Relaxed structures: Mo3S5Se

In Mo3S5Se, every Mo atom was replaced by Ti, W or Re. Each began in the structure of Mo3S5Se, and the atoms and the lattice relaxed within its symmetry.

Mo3S5Se (P3m1), relaxed in rev-vdW-DF2 (VASP):
{"group": "P3m1", "cell": {"a": 3.192, "c": 18.549}, "sites": [["Mo", "1a", 0, 0, 0.3343], ["Mo", "1b", "1/3", "2/3", 0.0063], ["Mo", "1c", "2/3", "1/3", 0.6635], ["S", "1a", 0, 0, 0.0896], ["S", "1b", "1/3", "2/3", 0.5793], ["S", "1b", "1/3", "2/3", 0.7475], ["S", "1c", "2/3", "1/3", 0.2501], ["S", "1c", "2/3", "1/3", 0.4183], ["Se", "1a", 0, 0, 0.9131]]}

Ti3S5Se (P3m1), relaxed in r2SCAN+D3(BJ) (VASP):
{"group": "P3m1", "cell": {"a": 3.355, "c": 18.02}, "sites": [["S", "1a", 0, 0, 0.0868], ["S", "1b", "1/3", "2/3", 0.5811], ["S", "1b", "1/3", "2/3", 0.7462], ["S", "1c", "2/3", "1/3", 0.2513], ["S", "1c", "2/3", "1/3", 0.4165], ["Se", "1a", 0, 0, 0.9143], ["Ti", "1a", 0, 0, 0.3343], ["Ti", "1b", "1/3", "2/3", 0.0077], ["Ti", "1c", "2/3", "1/3", 0.6639]]}

Ti3S5Se (P3m1), relaxed in rev-vdW-DF2 (VASP):
{"group": "P3m1", "cell": {"a": 3.351, "c": 17.824}, "sites": [["S", "1a", 0, 0, 0.0882], ["S", "1b", "1/3", "2/3", 0.5796], ["S", "1b", "1/3", "2/3", 0.7476], ["S", "1c", "2/3", "1/3", 0.2498], ["S", "1c", "2/3", "1/3", 0.4179], ["Se", "1a", 0, 0, 0.9124], ["Ti", "1a", 0, 0, 0.3344], ["Ti", "1b", "1/3", "2/3", 0.0082], ["Ti", "1c", "2/3", "1/3", 0.6639]]}

W3S5Se (P3m1), relaxed in rev-vdW-DF2 (VASP):
{"group": "P3m1", "cell": {"a": 3.194, "c": 18.714}, "sites": [["S", "1a", 0, 0, 0.0893], ["S", "1b", "1/3", "2/3", 0.5797], ["S", "1b", "1/3", "2/3", 0.7473], ["S", "1c", "2/3", "1/3", 0.2504], ["S", "1c", "2/3", "1/3", 0.4181], ["Se", "1a", 0, 0, 0.9132], ["W", "1a", 0, 0, 0.3343], ["W", "1b", "1/3", "2/3", 0.0061], ["W", "1c", "2/3", "1/3", 0.6635]]}

Re3S5Se (P3m1), unstable to distortion according to a learned potential, relaxed in r2SCAN+D3(BJ) (VASP):
{"group": "P3m1", "cell": {"a": 3.299, "c": 17.739}, "sites": [["Re", "1a", 0, 0, 0.3347], ["Re", "1b", "1/3", "2/3", 0.0067], ["Re", "1c", "2/3", "1/3", 0.6634], ["S", "1a", 0, 0, 0.0866], ["S", "1b", "1/3", "2/3", 0.5824], ["S", "1b", "1/3", "2/3", 0.7447], ["S", "1c", "2/3", "1/3", 0.2536], ["S", "1c", "2/3", "1/3", 0.4157], ["Se", "1a", 0, 0, 0.9141]]}

Re3S5Se (P3m1), unstable to distortion according to a learned potential, relaxed in rev-vdW-DF2 (VASP) (doubtful: it relaxed to a cell whose proportions differ from the given one's by over 8%):
{"group": "P3m1", "cell": {"a": 3.162, "c": 18.511}, "sites": [["Re", "1a", 0, 0, 0.3352], ["Re", "1b", "1/3", "2/3", 0.0088], ["Re", "1c", "2/3", "1/3", 0.6624], ["S", "1a", 0, 0, 0.0906], ["S", "1b", "1/3", "2/3", 0.5774], ["S", "1b", "1/3", "2/3", 0.7474], ["S", "1c", "2/3", "1/3", 0.2507], ["S", "1c", "2/3", "1/3", 0.4204], ["Se", "1a", 0, 0, 0.909]]}

Ti3S5Se (P3m1), held on the lattice of Mo3S5Se, relaxed in r2SCAN+D3(BJ) (VASP):
{"group": "P3m1", "cell": {"a": 3.193, "c": 18.576}, "sites": [["S", "1a", 0, 0, 0.0878], ["S", "1b", "1/3", "2/3", 0.5809], ["S", "1b", "1/3", "2/3", 0.7456], ["S", "1c", "2/3", "1/3", 0.2512], ["S", "1c", "2/3", "1/3", 0.4158], ["Se", "1a", 0, 0, 0.9152], ["Ti", "1a", 0, 0, 0.3338], ["Ti", "1b", "1/3", "2/3", 0.0083], ["Ti", "1c", "2/3", "1/3", 0.6634]]}

Ti3S5Se (P3m1), held on the lattice of Mo3S5Se, relaxed in rev-vdW-DF2 (VASP):
{"group": "P3m1", "cell": {"a": 3.192, "c": 18.561}, "sites": [["S", "1a", 0, 0, 0.0897], ["S", "1b", "1/3", "2/3", 0.5795], ["S", "1b", "1/3", "2/3", 0.7457], ["S", "1c", "2/3", "1/3", 0.2502], ["S", "1c", "2/3", "1/3", 0.4164], ["Se", "1a", 0, 0, 0.914], ["Ti", "1a", 0, 0, 0.3338], ["Ti", "1b", "1/3", "2/3", 0.0099], ["Ti", "1c", "2/3", "1/3", 0.6627]]}
